Relaxed structures: Sn5SiGe6

One point defect at a time was put into Sn5SiGe6: Ge vacancy (site 4 of 6); Sn vacancy (site 1 of 5). The perfect cell has 36 atoms. Its lattice was held, and the atoms relaxed.

A neutral Ge vacancy (site 4 of 6) in Sn5SiGe6 (P3m1), 36-atom cell, spin-polarized, relaxed in PBEsol (Quantum ESPRESSO):
{"group": "P31m", "cell": {"a": 7.38, "c": 20.832}, "sites": [["Ge", "1a", 0, 0, 0.0893], ["Ge", "1a", 0, 0, 0.4933], ["Ge", "1a", 0, 0, 0.9693], ["Ge", "2b", "1/3", "2/3", 0.0892], ["Ge", "2b", "1/3", "2/3", 0.4599], ["Ge", "2b", "1/3", "2/3", 0.5777], ["Ge", "2b", "1/3", "2/3", 0.9697], ["Ge", "3c", 0, 0.3344, 0.2381], ["Ge", "3c", 0, 0.667, 0.7954], ["Si", "3c", 0, 0.3345, 0.1218], ["Sn", "3c", 0, 0.281, 0.6096], ["Sn", "3c", 0, 0.3312, 0.7486], ["Sn", "3c", 0, 0.6655, 0.9233], ["Sn", "3c", 0, 0.6699, 0.2841], ["Sn", "3c", 0, 0.6868, 0.4219]]}

A neutral Sn vacancy (site 1 of 5) in Sn5SiGe6 (P3m1), 36-atom cell, relaxed in PBEsol (Quantum ESPRESSO):
{"group": "P31m", "cell": {"a": 7.38, "c": 20.832}, "sites": [["Ge", "1a", 0, 0, 0.8016], ["Ge", "2b", "1/3", "2/3", 0.8008], ["Ge", "3c", 0, 0.3226, 0.4508], ["Ge", "3c", 0, 0.3297, 0.5697], ["Ge", "3c", 0, 0.3356, 0.0967], ["Ge", "3c", 0, 0.3356, 0.9765], ["Ge", "3c", 0, 0.739, 0.2481], ["Si", "3c", 0, 0.673, 0.1305], ["Sn", "1a", 0, 0, 0.3885], ["Sn", "1a", 0, 0, 0.9307], ["Sn", "2b", "1/3", "2/3", 0.2714], ["Sn", "2b", "1/3", "2/3", 0.409], ["Sn", "2b", "1/3", "2/3", 0.9289], ["Sn", "3c", 0, 0.665, 0.6164], ["Sn", "3c", 0, 0.6667, 0.7544]]}
